Triclinic C24H15F6O8PTe8 from first principles

C24H15F6O8PTe8 was built from C24H15F6O8PS8 (P-1) by replacing S by Te.

How was it computed?
Structure relaxed by rVV10 in our DFT code.

Computing times, on virtual CPUs of a shared AMD EPYC server
Method | k-points | One run
rVV10 (our DFT code) | 3×2×2 | 2 min on 2 CPUs
r2SCAN+D3(BJ) (our DFT code) | 3×2×2 | 60 s on 2 CPUs
ωB97X (VASP) | 2×1×1 | not given
One run is the wall time to compute the 62-atom cell from scratch, at fixed geometry with those k-points, plus any analysis of its bands, orbitals and charges, which differs between methods.

The formation energy's elemental references include diamond-cubic C and orthorhombic P.

Where are the atoms?
The crystal is triclinic (P-1). Its primitive cell in extended XYZ format, in Å:
62
Lattice="7.6525 -0.4129 0.2158 1.4217 10.0967 -0.0563 0.9183 4.3361 10.4901" pbc="T T T"
H 6.473 12.132 10.044
H 3.52 1.888 0.606
H 6.917 7.328 0.629
H 3.075 6.692 10.02
H 5.669 9.301 1.605
H 4.323 4.719 9.044
H 4.167 8.311 1.62
H 5.825 5.709 9.029
H 8.724 10.838 9.293
H 1.269 3.182 1.356
H 7.845 7.779 5.449
H 2.148 6.241 5.201
H 0.711 5.048 -0.028
H 8.615 6.391 8.615
H 1.378 7.629 2.035
C 8.129 10.705 7.208
C 1.864 3.315 3.442
C 5.401 5.577 1.921
C 4.591 8.443 8.728
C 5.637 6.375 2.997
C 4.356 7.645 7.653
C 6.045 2.5 4.967
C 3.948 11.52 5.683
C 5.881 3.59 4.156
C 4.112 10.43 6.493
C 7.883 9.853 6.113
C 2.109 4.167 4.537
C 8.271 7.937 7.537
C 1.721 6.083 3.112
C 8.568 8.79 8.658
C 1.425 5.23 1.991
C 5.828 7.415 0.545
C 4.165 6.604 10.104
C 5.266 8.283 1.65
C 4.727 5.737 9
C 8.488 10.182 8.458
C 1.505 3.838 2.192
C 7.971 8.463 6.29
C 2.021 5.557 4.36
O 8.912 8.204 9.797
O 1.081 5.816 0.852
O 8.321 6.585 7.695
O 1.672 7.435 2.954
O 5.258 6.074 0.643
O 4.735 7.946 10.007
O 5.684 7.748 2.945
O 4.308 6.272 7.705
F 7.279 1.032 0.896
F 2.713 12.988 9.754
F 7.092 3.888 9.974
F 2.9 10.132 0.676
F 1.555 5.112 9.18
F 8.438 8.908 1.469
P 0 0 0
Te 5.547 3.477 2.071
Te 4.445 10.543 8.578
Te 5.969 5.576 4.925
Te 4.023 8.444 5.724
Te 6.387 2.685 7.054
Te 3.605 11.335 3.596
Te 7.459 10.602 4.198
Te 2.533 3.418 6.451

What does the calculation predict?
Property | rVV10
Formation energy (eV/atom) | −0.361
Volume per atom (Å³) | 13.19
Highest TO phonon at Γ (cm⁻¹) | 3476

It has no band gap in rVV10. The machine-learned potential SevenNet-l3i5+D3(BJ) has no result, as it relaxes the crystal to another structure.

What is known of its stability?
At 0 K, rVV10 finds it unstable against strain.